Relaxed structures: HgTe

In HgTe, one Hg atom in 12 was replaced by Na or Ca. All runs used one cell of 24 atoms, in which the atoms and the lattice relaxed.

Na substituting for Hg in HgTe (P3221), 1 in 12, relaxed in r2SCAN (VASP) (doubtful: two programs disagree under PBEsol):
24
Lattice="4.6274 -8.063 0.1234 4.6274 8.063 -0.1234 0 -0.1592 10.4081" pbc="T T T"
Hg 1.616 2.754 -0.021
Hg 3.91 6.714 -0.025
Te 4.535 -3.943 1.705
Te 2.217 -0.027 1.735
Te 6.83 -0.027 1.735
Te 4.535 3.89 1.764
Hg 3.91 -6.767 3.494
Hg 1.616 -2.808 3.49
Hg 3.776 1.36 3.513
Hg 6.119 -2.797 3.632
Te 5.826 -5.859 5.154
Te 5.811 1.995 5.231
Te 3.545 6.025 5.164
Te 3.494 -2.012 5.276
Hg 3.935 -4.165 6.937
Na 1.455 -0.106 6.939
Hg 6.167 -0.106 6.939
Hg 3.935 3.953 6.941
Te 5.811 -2.207 8.646
Te 3.494 1.8 8.602
Te 3.545 -6.237 8.713
Te 5.826 5.646 8.723
Hg 6.119 2.584 10.245
Hg 3.776 -1.572 10.365

Na substituting for Hg in HgTe (P3221), 1 in 12, relaxed in PBEsol (VASP) (doubtful: two programs disagree under PBEsol):
24
Lattice="4.4994 -7.8618 0.0674 4.4994 7.8618 -0.0674 0 -0.0865 10.1736" pbc="T T T"
Hg 1.524 2.553 0.019
Hg 3.756 6.42 0.01
Te 4.305 -3.877 1.649
Te 2.075 -0.014 1.696
Te 6.576 -0.014 1.696
Te 4.305 3.849 1.743
Hg 3.756 -6.449 3.381
Hg 1.524 -2.582 3.372
Hg 3.647 1.417 3.447
Hg 5.848 -2.513 3.487
Te 5.736 -5.564 5.015
Te 3.498 5.965 5.047
Te 3.448 -1.803 5.141
Te 5.748 2.058 5.095
Hg 3.907 -3.959 6.8
Na 1.295 -0.058 6.782
Hg 6.206 -0.058 6.782
Hg 3.907 3.844 6.765
Te 3.448 1.688 8.424
Te 3.498 -6.08 8.518
Te 5.748 -2.173 8.47
Te 5.736 5.449 8.549
Hg 3.647 -1.533 10.118
Hg 5.848 2.398 10.078

Na substituting for Hg in HgTe (P3221), 1 in 12, relaxed in BEEF-vdW (VASP):
24
Lattice="4.7856 -8.2701 0.1618 4.7856 8.2701 -0.1618 0 -0.2095 10.622" pbc="T T T"
Hg 4.072 6.941 -0.076
Te 4.719 -4.039 1.76
Te 2.302 -0.035 1.77
Te 7.101 -0.035 1.77
Te 4.719 3.97 1.781
Hg 4.072 -7.011 3.617
Hg 1.685 -2.964 3.602
Hg 3.961 1.277 3.572
Hg 6.4 -2.969 3.706
Te 6 -6.068 5.314
Te 5.978 2.004 5.34
Te 3.64 6.141 5.262
Te 3.574 -2.1 5.414
Hg 4.01 -4.329 7.058
Na 1.499 -0.14 7.081
Hg 6.305 -0.14 7.081
Hg 4.01 4.05 7.105
Te 3.574 1.821 8.748
Te 5.978 -2.283 8.823
Te 6 5.789 8.848
Te 3.64 -6.421 8.9
Hg 6.4 2.69 10.456
Hg 3.961 -1.557 10.591
Hg 1.685 2.684 10.56

Ca substituting for Hg in HgTe (P3221), 1 in 12, relaxed in r2SCAN (VASP):
24
Lattice="4.7318 -7.9585 0.2949 4.7318 7.9585 -0.2949 0 -0.3817 10.5633" pbc="T T T"
Hg 4.061 6.623 -0.169
Hg 6.446 2.68 -0.092
Te 4.694 3.741 1.698
Te 4.694 -3.868 1.823
Te 2.269 -0.064 1.761
Te 7.064 -0.064 1.761
Hg 6.379 5.048 3.349
Hg 3.972 1.113 3.513
Hg 6.446 -2.807 3.613
Hg 4.061 -6.75 3.69
Te 3.578 5.796 5.21
Te 5.897 1.824 5.292
Te 5.92 -5.828 5.383
Te 3.436 -2.032 5.461
Ca 1.233 -0.254 7.042
Hg 6.136 -0.254 7.042
Hg 4.047 3.674 6.966
Hg 4.047 -4.183 7.118
Te 3.436 1.523 8.624
Te 5.92 5.319 8.701
Te 5.897 -2.333 8.793
Te 3.578 -6.305 8.874
Hg 3.972 -1.621 10.571
Hg 6.379 -5.557 10.735

Ca substituting for Hg in HgTe (P3221), 1 in 12, relaxed in PBEsol (VASP):
24
Lattice="4.4993 -7.8175 0.1626 4.4993 7.8175 -0.1626 0 -0.2087 10.3081" pbc="T T T"
Hg 3.786 6.376 -0.066
Hg 5.904 2.425 -0.049
Hg 1.511 2.53 -0.003
Te 4.286 -3.856 1.722
Te 2.065 -0.035 1.718
Te 6.594 -0.035 1.718
Te 4.286 3.786 1.714
Hg 1.511 -2.6 3.439
Hg 3.713 1.341 3.433
Hg 3.786 -6.445 3.502
Hg 5.904 -2.495 3.485
Te 5.756 -5.563 5.142
Te 3.487 5.848 5.091
Te 5.75 1.971 5.156
Te 3.405 -1.835 5.255
Hg 3.936 3.712 6.819
Hg 3.936 -3.991 6.925
Ca 1.203 -0.139 6.872
Hg 6.057 -0.139 6.872
Te 3.405 1.556 8.489
Te 5.75 -2.249 8.588
Te 5.756 5.285 8.602
Te 3.487 -6.126 8.653
Hg 3.713 -1.619 10.311

Ca substituting for Hg in HgTe (P3221), 1 in 12, relaxed in BEEF-vdW (VASP):
24
Lattice="4.9239 -8.1231 0.3541 4.9239 8.1231 -0.3541 0 -0.4602 10.7778" pbc="T T T"
Hg 4.246 6.81 -0.248
Hg 6.792 2.777 -0.099
Te 4.938 3.79 1.694
Te 2.392 -0.077 1.796
Te 7.393 -0.077 1.796
Te 4.938 -3.943 1.899
Hg 6.639 5.093 3.407
Hg 4.175 1.052 3.573
Hg 6.792 -2.931 3.691
Hg 4.246 -6.963 3.841
Te 3.703 5.862 5.316
Te 6.104 1.812 5.398
Te 6.11 -6.014 5.581
Te 3.522 -2.09 5.602
Hg 4.147 3.687 7.102
Ca 1.29 -0.307 7.185
Hg 6.347 -0.307 7.185
Hg 4.147 -4.3 7.269
Te 3.522 1.476 8.769
Te 6.11 5.401 8.79
Te 6.104 -2.425 8.972
Te 3.703 -6.476 9.055
Hg 4.175 -1.666 10.797
Hg 6.639 -5.707 10.963
